Relaxed structures: RuAl

Biaxial strain was applied to RuAl in the (110) plane. Positive strain is tensile. The atoms and the rest of the lattice relaxed, so that the only stress is the imposed one.

RuAl (Pm-3m), -1.5% biaxial strain in the (110) plane, relaxed in r2SCAN (our DFT code):
{"group": "Cmmm", "cell": {"a": 4.154, "b": 4.263, "c": 2.937}, "sites": [["Al", "2c", 0, 0.5, 0.5], ["Ru", "2a", 0, 0, 0]]}

RuAl (Pm-3m), -1.5% biaxial strain in the (110) plane, relaxed in PBEsol (our DFT code):
{"group": "Cmmm", "cell": {"a": 4.145, "b": 4.254, "c": 2.931}, "sites": [["Al", "2c", 0, 0.5, 0.5], ["Ru", "2a", 0, 0, 0]]}

RuAl (Pm-3m), -1.5% biaxial strain in the (110) plane, relaxed in LDA (VASP):
{"group": "Cmmm", "cell": {"a": 4.12, "b": 4.229, "c": 2.913}, "sites": [["Al", "2c", 0, 0.5, 0.5], ["Ru", "2a", 0, 0, 0]]}

RuAl (Pm-3m), -1.5% biaxial strain in the (110) plane, relaxed in vdW-DF3-opt2 (Quantum ESPRESSO):
{"group": "Cmmm", "cell": {"a": 4.163, "b": 4.273, "c": 2.944}, "sites": [["Al", "2c", 0, 0.5, 0.5], ["Ru", "2a", 0, 0, 0]]}

RuAl (Pm-3m), -1.5% biaxial strain in the (110) plane, relaxed in HSE06 (our DFT code):
{"group": "Cmmm", "cell": {"a": 4.139, "b": 4.25, "c": 2.927}, "sites": [["Al", "2c", 0, 0.5, 0.5], ["Ru", "2a", 0, 0, 0]]}

RuAl (Pm-3m), -0.75% biaxial strain in the (110) plane, relaxed in r2SCAN (our DFT code):
{"group": "Cmmm", "cell": {"a": 4.185, "b": 4.239, "c": 2.959}, "sites": [["Al", "2c", 0, 0.5, 0.5], ["Ru", "2a", 0, 0, 0]]}

RuAl (Pm-3m), -0.75% biaxial strain in the (110) plane, relaxed in PBEsol (our DFT code):
{"group": "Cmmm", "cell": {"a": 4.177, "b": 4.231, "c": 2.953}, "sites": [["Al", "2c", 0, 0.5, 0.5], ["Ru", "2a", 0, 0, 0]]}

RuAl (Pm-3m), -0.75% biaxial strain in the (110) plane, relaxed in LDA (VASP):
{"group": "Cmmm", "cell": {"a": 4.151, "b": 4.206, "c": 2.936}, "sites": [["Al", "2c", 0, 0.5, 0.5], ["Ru", "2a", 0, 0, 0]]}

RuAl (Pm-3m), -0.75% biaxial strain in the (110) plane, relaxed in vdW-DF3-opt2 (Quantum ESPRESSO):
{"group": "Cmmm", "cell": {"a": 4.195, "b": 4.249, "c": 2.966}, "sites": [["Al", "2c", 0, 0.5, 0.5], ["Ru", "2a", 0, 0, 0]]}

RuAl (Pm-3m), -0.75% biaxial strain in the (110) plane, relaxed in HSE06 (our DFT code):
{"group": "Cmmm", "cell": {"a": 4.171, "b": 4.225, "c": 2.949}, "sites": [["Al", "2c", 0, 0.5, 0.5], ["Ru", "2a", 0, 0, 0]]}

RuAl (Pm-3m), +0.75% biaxial strain in the (110) plane, relaxed in r2SCAN (our DFT code):
{"group": "Cmmm", "cell": {"a": 4.195, "b": 4.248, "c": 3.004}, "sites": [["Al", "2c", 0, 0.5, 0.5], ["Ru", "2a", 0, 0, 0]]}

RuAl (Pm-3m), +0.75% biaxial strain in the (110) plane, relaxed in PBEsol (our DFT code):
{"group": "Cmmm", "cell": {"a": 4.186, "b": 4.24, "c": 2.998}, "sites": [["Al", "2c", 0, 0.5, 0.5], ["Ru", "2a", 0, 0, 0]]}

RuAl (Pm-3m), +0.75% biaxial strain in the (110) plane, relaxed in LDA (VASP):
{"group": "Cmmm", "cell": {"a": 4.16, "b": 4.214, "c": 2.98}, "sites": [["Al", "2c", 0, 0.5, 0.5], ["Ru", "2a", 0, 0, 0]]}

RuAl (Pm-3m), +0.75% biaxial strain in the (110) plane, relaxed in vdW-DF3-opt2 (Quantum ESPRESSO):
{"group": "Cmmm", "cell": {"a": 4.204, "b": 4.258, "c": 3.011}, "sites": [["Al", "2c", 0, 0.5, 0.5], ["Ru", "2a", 0, 0, 0]]}

RuAl (Pm-3m), +0.75% biaxial strain in the (110) plane, relaxed in HSE06 (our DFT code):
{"group": "Cmmm", "cell": {"a": 4.179, "b": 4.234, "c": 2.994}, "sites": [["Al", "2c", 0, 0.5, 0.5], ["Ru", "2a", 0, 0, 0]]}

RuAl (Pm-3m), +1.5% biaxial strain in the (110) plane, relaxed in r2SCAN (our DFT code):
{"group": "Cmmm", "cell": {"a": 4.173, "b": 4.28, "c": 3.027}, "sites": [["Al", "2c", 0, 0.5, 0.5], ["Ru", "2a", 0, 0, 0]]}

RuAl (Pm-3m), +1.5% biaxial strain in the (110) plane, relaxed in PBEsol (our DFT code):
{"group": "Cmmm", "cell": {"a": 4.165, "b": 4.271, "c": 3.02}, "sites": [["Al", "2c", 0, 0.5, 0.5], ["Ru", "2a", 0, 0, 0]]}

RuAl (Pm-3m), +1.5% biaxial strain in the (110) plane, relaxed in LDA (VASP):
{"group": "Cmmm", "cell": {"a": 4.139, "b": 4.246, "c": 3.002}, "sites": [["Al", "2c", 0, 0.5, 0.5], ["Ru", "2a", 0, 0, 0]]}

RuAl (Pm-3m), +1.5% biaxial strain in the (110) plane, relaxed in vdW-DF3-opt2 (Quantum ESPRESSO):
{"group": "Cmmm", "cell": {"a": 4.182, "b": 4.29, "c": 3.033}, "sites": [["Al", "2c", 0, 0.5, 0.5], ["Ru", "2a", 0, 0, 0]]}

RuAl (Pm-3m), +1.5% biaxial strain in the (110) plane, relaxed in HSE06 (our DFT code):
{"group": "Cmmm", "cell": {"a": 4.157, "b": 4.265, "c": 3.016}, "sites": [["Al", "2c", 0, 0.5, 0.5], ["Ru", "2a", 0, 0, 0]]}

RuAl (Pm-3m), +1.5% biaxial strain in the (110) plane, other dimensions held, relaxed in r2SCAN (our DFT code):
{"group": "Cmmm", "cell": {"a": 4.217, "b": 4.28, "c": 3.027}, "sites": [["Al", "2c", 0, 0.5, 0.5], ["Ru", "2a", 0, 0, 0]]}

RuAl (Pm-3m), +1.5% biaxial strain in the (110) plane, other dimensions held, relaxed in PBEsol (our DFT code):
{"group": "Cmmm", "cell": {"a": 4.208, "b": 4.271, "c": 3.02}, "sites": [["Al", "2c", 0, 0.5, 0.5], ["Ru", "2a", 0, 0, 0]]}

RuAl (Pm-3m), +1.5% biaxial strain in the (110) plane, other dimensions held, relaxed in LDA (VASP):
{"group": "Cmmm", "cell": {"a": 4.183, "b": 4.246, "c": 3.002}, "sites": [["Al", "2c", 0, 0.5, 0.5], ["Ru", "2a", 0, 0, 0]]}

RuAl (Pm-3m), +1.5% biaxial strain in the (110) plane, other dimensions held, relaxed in vdW-DF3-opt2 (Quantum ESPRESSO):
{"group": "Cmmm", "cell": {"a": 4.226, "b": 4.29, "c": 3.033}, "sites": [["Al", "2c", 0, 0.5, 0.5], ["Ru", "2a", 0, 0, 0]]}

RuAl (Pm-3m), +1.5% biaxial strain in the (110) plane, other dimensions held, relaxed in HSE06 (our DFT code):
{"group": "Cmmm", "cell": {"a": 4.202, "b": 4.265, "c": 3.016}, "sites": [["Al", "2c", 0, 0.5, 0.5], ["Ru", "2a", 0, 0, 0]]}
